CdMg4S2Se3 (I-4m2)

CdMg4S2Se3 was built from CdZn4S2Se3 (I-4m2; itself made from CdZn4Se5 by substitution) by replacing Zn by Mg.

How was it computed?
VASP relaxed the cell in PBEsol, with PBE PAW potentials (Mg, S, Se, Cd), a 450 eV cutoff, Gaussian smearing of 0.02 eV. A copy was also relaxed with the hybrid HSE06 (VASP), the machine-learned potential PET-OMat-S and r2SCAN (VASP).

Computing times, on virtual CPUs of a shared Intel Xeon server
Method | k-points | One run
PBEsol (VASP) | 7×7×7 | 2.6 min on 1 CPU
r2SCAN (VASP) | 7×7×7 | 2.4 min on 4 CPUs
r2SCAN-L (VASP) | 7×7×7 | 4.5 min on 2 CPUs
RS-DDH (VASP) | 4×4×4 | 2.2 min on 16 CPUs
HSE06 (VASP) | 4×4×4 | 3.8 min on 16 CPUs
PET-OMat-S | n/a | under 1 s on 1 CPU
One run is the wall time to compute the 10-atom cell from scratch, at fixed geometry with those k-points, plus any analysis of its bands, orbitals and charges, which differs between methods. One run of RS-DDH (VASP) leaves out the run for its permittivity. Semilocal runs correct the energies, forces and stresses of HSE06 (VASP) for a coarse k-mesh, and a single run's time leaves them out.

The formation energy's elemental references include the S8 molecule. The HSE06 k-mesh is coarse, which can put its gap about 0.05 eV off.

What does the calculation predict?
Property | PBEsol | HSE06 | PET-OMat-S | r2SCAN
Band gap (eV) | 1.98 | 3.05 | n/a | 2.65
Formation energy (eV/atom) | −1.153 | −1.326 | −1.183 | n/a
Volume per atom (Å³) | 25.03 | 25.25 | 25.89 | 25.18
Bulk modulus (GPa) | 53 | n/a | 48 | 55
Harmonic-mean electron mass (m_e) | 0.193 | n/a | n/a | n/a
Shear modulus (GPa) | 16 | n/a | 17 | 18

In PBEsol the gap is direct; the valence edge is mainly Se p.

What is known of its stability?
At 0 K, PBEsol finds no imaginary vibration at the zone centre.

Where are the atoms?
The crystal is tetragonal (I-4m2). Its primitive cell in POSCAR format:
CdMg4S2Se3
1.0
0 -4.154 0
-4.154 0 0
2.077 -2.077 -14.504
S Mg Se Cd
2 4 3 1
Direct
0.6524 0.8476 0.6951
0.8476 0.6524 0.3049
0.8936 0.1064 0.2127
0.3015 0.6985 0.397
0.6985 0.3015 0.603
0.1064 0.8936 0.7873
0.25 0.25 0.5
0.0552 0.4448 0.8897
0.4448 0.0552 0.1103
0.5 0.5 0

Mg has 2 S at 2.47 and 2 Se at 2.55 to 2.56 Å; Cd has 4 Se at 2.62 Å.